Relaxed structures: Sn3Ge3N8

One point defect at a time was put into Sn3Ge3N8: Sn-on-Ge antisite; Sn vacancy (4-fold site); N interstitial. The perfect cell has 28 atoms. Its lattice was held, and the atoms relaxed.

A neutral Sn-on-Ge antisite in Sn3Ge3N8 (R-3m), 28-atom cell, relaxed in PBEsol (VASP):
{"group": "C2/m", "cell": {"a": 10.561, "b": 6.098, "c": 10.673, "beta": 109.26}, "sites": [["Ge", "2b", 0, 0.5, 0], ["Ge", "4e", 0.25, 0.25, 0], ["Ge", "4f", 0.25, 0.25, 0.5], ["N", "4i", 0.1321, 0.5, 0.8953], ["N", "4i", 0.1372, 0, 0.3905], ["N", "4i", 0.1421, 0.5, 0.39], ["N", "4i", 0.1452, 0, 0.8892], ["N", "8j", 0.1259, 0.2721, 0.1081], ["N", "8j", 0.1369, 0.2357, 0.6167], ["Sn", "2c", 0, 0, 0.5], ["Sn", "4i", 0.0615, 0, 0.1828], ["Sn", "4i", 0.0646, 0.5, 0.6878], ["Sn", "4i", 0.2452, 0.5, 0.2479]]}

A neutral N interstitial in Sn3Ge3N8 (R-3m), 28-atom cell, spin-polarized, relaxed in PBEsol (VASP):
29
Lattice="3.0488 5.2807 0 -3.0488 5.2807 0 -3.0488 -1.7602 10.0756" pbc="T T T"
N -0.089 1.952 1.033
N 1.314 4.382 1.033
N -1.457 4.362 1.068
N -0.077 7.085 1.065
Sn -3.116 5.319 1.786
Sn -0.03 3.538 2.452
Sn 0.032 7.022 3.139
N -1.63 7.982 3.754
N -1.363 2.74 3.906
N -0.005 5.091 3.906
N -3.068 5.292 3.856
Ge -3.007 7.002 4.887
Ge -1.47 9.664 4.887
Ge -1.597 4.443 4.976
N -1.438 0.83 6.048
N -3.074 3.711 6.043
N -1.702 6.087 6.043
N 0.534 3.212 6.116
N -0.555 3.841 6.506
Sn -3.112 1.797 6.823
Sn -3.137 5.332 7.462
Sn -0.153 3.609 8.496
N -3.142 1.814 8.947
N -4.516 4.547 8.941
N -3.147 6.918 8.941
N -1.841 4.583 8.99
Ge -1.618 0.934 10.017
Ge -3.153 3.592 10.046
Ge -1.639 6.215 10.046
